Mo6PtNi2 (P-3m1)

This crystal was modelled from Fe6PtNi2 (P-3m1; itself made from Fe2Ni by substitution) by replacing Fe by Mo.

How was it computed?
We optimised the atoms and lattice with plane-wave PBEsol in our DFT code, keeping the symmetry. For comparison we relaxed it with the hybrid HSE06 (our DFT code) and the machine-learned potential PET-OMat-S.

Computing times, on virtual CPUs of a shared AMD EPYC server
Method | k-points | One run
PBEsol (our DFT code) | 15×15×2 | 46 s on 1 CPU
r2SCAN (GPAW) | 15×15×2 | not given
HSE06 (our DFT code) | 14×14×2 | 47 s on 8 CPUs
HISS (our DFT code) | 14×14×2 | 44 s on 8 CPUs
PET-OMat-S | n/a | under 1 s on 1 CPU
One run is the wall time to compute the 9-atom cell from scratch, at fixed geometry with those k-points, plus any analysis of its bands, orbitals and charges, which differs between methods.

A machine-learned potential finds that this structure, once disturbed, distorts and gains at least 210 meV per atom. The properties listed below are for a state with no moment on Ni. HSE06 tends to make a metal's bands too wide and its moments too large, so a GGA is often nearer to measurement. The density of states is a broadened average over interpolated bands, and can be 20% or more from the value at the Fermi level itself.

Where are the atoms?
The crystal is trigonal (P-3m1). Its primitive cell in JSON:
{"lattice_angstrom": [[2.6957, 0.0, 0.0], [-1.3478, 2.3345, 0.0], [0.0, 0.0, 20.5297]], "species": ["Mo", "Mo", "Mo", "Mo", "Mo", "Mo", "Ni", "Ni", "Pt"], "fractional": [[0.3333, 0.6667, 0.8864], [0.6667, 0.3333, 0.7668], [0.3333, 0.6667, 0.2332], [0.6667, 0.3333, 0.1136], [0.3333, 0.6667, 0.56], [0.6667, 0.3333, 0.44], [0.0, 0.0, 0.6634], [0.0, 0.0, 0.3366], [0.0, 0.0, 0.0]]}

What does the calculation predict?
Property | Method and value
Formation energy (eV/atom) | PBEsol gives 0.189, HSE06 gives 0.322, PET-OMat-S gives 0.192
Volume per atom (Å³) | PBEsol gives 14.35, HSE06 gives 14.42, PET-OMat-S gives 14.86
Density of states at E_F (states/eV per atom) | PBEsol gives 1.07, HSE06 gives 0.75

It has no band gap in PBEsol, and the states at the Fermi level are mainly Mo d and Ni d. It has none in HSE06 or HISS either.

What is known of its stability?
At 0 K, PET-OMat-S finds it unstable, with imaginary vibration at the zone centre (down to 43i cm⁻¹). In PBEsol it is unstable against its elements.